Computed properties of Li4CaPbP2H2 (Amm2)

Li4CaPbP2H2 was built from Li2SrAsH (Cmcm) by replacing As by P, then replacing Sr by Pb, then making a 1 + 1 superlattice of Pb and Ca (001) planes (on the ordered crystal's own axes).

VASP relaxed the cell in r2SCAN, with PBE PAW potentials (H, Li_sv, P, Ca_sv, Pb_d), a 520 eV cutoff, Gaussian smearing of 0.1 eV. A copy was also relaxed with PBEsol (VASP) and the machine-learned potential SevenNet-0.

Computing times, on virtual CPUs of a shared Intel Xeon server
Method | k-points | One run
r2SCAN (VASP) | 8×8×4 | not given
r2SCAN (GPAW) | 8×8×4 | 5.5 min on 4 CPUs
PBEsol (VASP) | 8×8×4 | not given
r2SCAN-L (VASP) | 8×8×4 | not given
SCAN (GPAW) | 8×8×4 | 11 min on 4 CPUs
HSE06 (VASP) | 8×8×4 | not given
SevenNet-0 | n/a | under 1 s on 1 CPU
One run is the wall time to compute the 10-atom cell from scratch, at fixed geometry with those k-points, plus any analysis of its bands, orbitals and charges, which differs between methods. HSE06 (VASP) takes its exact exchange from every second k-point along each axis.

The formation energy's elemental references include orthorhombic P. The density of states is a broadened average over interpolated bands, and can be 20% or more from the value at the Fermi level itself.

The crystal is orthorhombic (Amm2). Its primitive cell in extended XYZ format, in Å:
10
Lattice="3.9503 0 0 -1.9752 5.4274 0 0 0 7.3447" pbc="T T T"
H 1.975 5.324 0.382
H 1.975 5.324 3.29
Li 0 1.753 0.51
Li 1.975 3.648 6.977
Li 1.975 3.648 4.04
Li 0 1.753 3.163
P 1.975 2.427 1.836
P 0 2.908 5.509
Ca 0 4.835 1.836
Pb 1.975 0.944 5.509

At 0 K, SevenNet-0 finds a vibration that is very soft or unstable.

Formation energy (eV/atom): r2SCAN gives −0.596, PBEsol gives −0.516, SevenNet-0 gives −0.517
Volume per atom (Å³): r2SCAN gives 15.75, PBEsol gives 15.17, SevenNet-0 gives 15.96
Density of states within 0.4 eV of E_F (states/eV per atom): r2SCAN gives 0.07, PBEsol gives 0.10

It has no band gap in r2SCAN, and the states at the Fermi level are mainly P p and Pb p.